Relaxed structures: WCu3

Biaxial strain was applied to WCu3 in the (001) plane. Positive strain is tensile. The atoms and the rest of the lattice relaxed, so that the only stress is the imposed one.

WCu3 (Fm-3m), relaxed in r2SCAN (VASP):
{"group": "Fm-3m", "cell": {"a": 5.863}, "sites": [["Cu", "4b", 0, 0, 0.5], ["Cu", "8c", 0.25, 0.25, 0.25], ["W", "4a", 0, 0, 0]]}

WCu3 (Fm-3m), relaxed in PBEsol (VASP):
{"group": "Fm-3m", "cell": {"a": 5.843}, "sites": [["Cu", "4b", 0, 0, 0.5], ["Cu", "8c", 0.25, 0.25, 0.25], ["W", "4a", 0, 0, 0]]}

WCu3 (Fm-3m), relaxed in r2SCAN-L (VASP):
{"group": "Fm-3m", "cell": {"a": 5.899}, "sites": [["Cu", "4a", 0, 0, 0], ["Cu", "8c", 0.25, 0.25, 0.25], ["W", "4b", 0, 0, 0.5]]}

WCu3 (Fm-3m), -1.2% biaxial strain in the (001) plane, relaxed in r2SCAN (VASP):
{"group": "I4/mmm", "cell": {"a": 4.096, "c": 6.003}, "sites": [["Cu", "2b", 0, 0, 0.5], ["Cu", "4d", 0, 0.5, 0.25], ["W", "2a", 0, 0, 0]]}

WCu3 (Fm-3m), -1.2% biaxial strain in the (001) plane, relaxed in PBEsol (VASP):
{"group": "I4/mmm", "cell": {"a": 4.082, "c": 5.981}, "sites": [["Cu", "2b", 0, 0, 0.5], ["Cu", "4d", 0, 0.5, 0.25], ["W", "2a", 0, 0, 0]]}

WCu3 (Fm-3m), -1.2% biaxial strain in the (001) plane, relaxed in r2SCAN-L (VASP):
{"group": "I4/mmm", "cell": {"a": 4.121, "c": 6.027}, "sites": [["Cu", "2b", 0, 0, 0.5], ["Cu", "4d", 0, 0.5, 0.25], ["W", "2a", 0, 0, 0]]}

WCu3 (Fm-3m), -2.4% biaxial strain in the (001) plane, relaxed in r2SCAN (VASP):
{"group": "I4/mmm", "cell": {"a": 4.046, "c": 6.157}, "sites": [["Cu", "2b", 0, 0, 0.5], ["Cu", "4d", 0, 0.5, 0.25], ["W", "2a", 0, 0, 0]]}

WCu3 (Fm-3m), -2.4% biaxial strain in the (001) plane, relaxed in PBEsol (VASP):
{"group": "I4/mmm", "cell": {"a": 4.032, "c": 6.134}, "sites": [["Cu", "2b", 0, 0, 0.5], ["Cu", "4d", 0, 0.5, 0.25], ["W", "2a", 0, 0, 0]]}

WCu3 (Fm-3m), -2.4% biaxial strain in the (001) plane, relaxed in r2SCAN-L (VASP):
{"group": "I4/mmm", "cell": {"a": 4.071, "c": 6.18}, "sites": [["Cu", "2b", 0, 0, 0.5], ["Cu", "4d", 0, 0.5, 0.25], ["W", "2a", 0, 0, 0]]}

WCu3 (Fm-3m), -3.6% biaxial strain in the (001) plane, relaxed in r2SCAN (VASP):
{"group": "I4/mmm", "cell": {"a": 3.997, "c": 6.314}, "sites": [["Cu", "2b", 0, 0, 0.5], ["Cu", "4d", 0, 0.5, 0.25], ["W", "2a", 0, 0, 0]]}

WCu3 (Fm-3m), -3.6% biaxial strain in the (001) plane, relaxed in PBEsol (VASP):
{"group": "I4/mmm", "cell": {"a": 3.983, "c": 6.292}, "sites": [["Cu", "2b", 0, 0, 0.5], ["Cu", "4d", 0, 0.5, 0.25], ["W", "2a", 0, 0, 0]]}

WCu3 (Fm-3m), -3.6% biaxial strain in the (001) plane, relaxed in r2SCAN-L (VASP):
{"group": "I4/mmm", "cell": {"a": 4.021, "c": 6.339}, "sites": [["Cu", "2b", 0, 0, 0.5], ["Cu", "4d", 0, 0.5, 0.25], ["W", "2a", 0, 0, 0]]}

WCu3 (Fm-3m), -3.6% biaxial strain in the (001) plane, other dimensions held, relaxed in r2SCAN (VASP):
{"group": "I4/mmm", "cell": {"a": 3.997, "c": 5.863}, "sites": [["Cu", "2b", 0, 0, 0.5], ["Cu", "4d", 0, 0.5, 0.25], ["W", "2a", 0, 0, 0]]}

WCu3 (Fm-3m), -3.6% biaxial strain in the (001) plane, other dimensions held, relaxed in PBEsol (VASP):
{"group": "I4/mmm", "cell": {"a": 3.983, "c": 5.843}, "sites": [["Cu", "2b", 0, 0, 0.5], ["Cu", "4d", 0, 0.5, 0.25], ["W", "2a", 0, 0, 0]]}

WCu3 (Fm-3m), -3.6% biaxial strain in the (001) plane, other dimensions held, relaxed in r2SCAN-L (VASP):
{"group": "I4/mmm", "cell": {"a": 4.021, "c": 5.899}, "sites": [["Cu", "2b", 0, 0, 0.5], ["Cu", "4d", 0, 0.5, 0.25], ["W", "2a", 0, 0, 0]]}
